Relaxed structures: Ge5Si2

One point defect at a time was put into Ge5Si2: Si vacancy; Ge vacancy (site 1 of 3). The perfect cell has 28 atoms. Its lattice was held, and the atoms relaxed.

Ge5Si2 (Imma), relaxed in r2SCAN (our DFT code):
{"group": "Imma", "cell": {"a": 3.967, "b": 27.745, "c": 5.595}, "sites": [["Ge", "4e", 0, 0.25, 0.6239], ["Ge", "8h", 0, 0.1039, 0.622], ["Ge", "8h", 0, 0.1772, 0.3766], ["Si", "8h", 0, 0.0335, 0.3693]]}

Ge5Si2 (Imma), relaxed in PBEsol (our DFT code):
{"group": "Imma", "cell": {"a": 3.966, "b": 27.729, "c": 5.589}, "sites": [["Ge", "4e", 0, 0.25, 0.1237], ["Ge", "8h", 0, 0.1037, 0.1219], ["Ge", "8h", 0, 0.1771, 0.8767], ["Si", "8h", 0, 0.0334, 0.8687]]}

Ge5Si2 (Imma), relaxed in WC (GPAW):
{"group": "Imma", "cell": {"a": 3.971, "b": 27.79, "c": 5.599}, "sites": [["Ge", "4e", 0, 0.25, 0.1236], ["Ge", "8h", 0, 0.1036, 0.1218], ["Ge", "8h", 0, 0.177, 0.8768], ["Si", "8h", 0, 0.0332, 0.8684]]}

Ge5Si2 (Imma), relaxed in r2SCAN+SOC (our DFT code):
{"group": "Imma", "cell": {"a": 3.966, "b": 27.743, "c": 5.595}, "sites": [["Ge", "4e", 0, 0.25, 0.8761], ["Ge", "8h", 0, 0.1039, 0.878], ["Ge", "8h", 0, 0.1772, 0.1234], ["Si", "8h", 0, 0.0335, 0.1307]]}
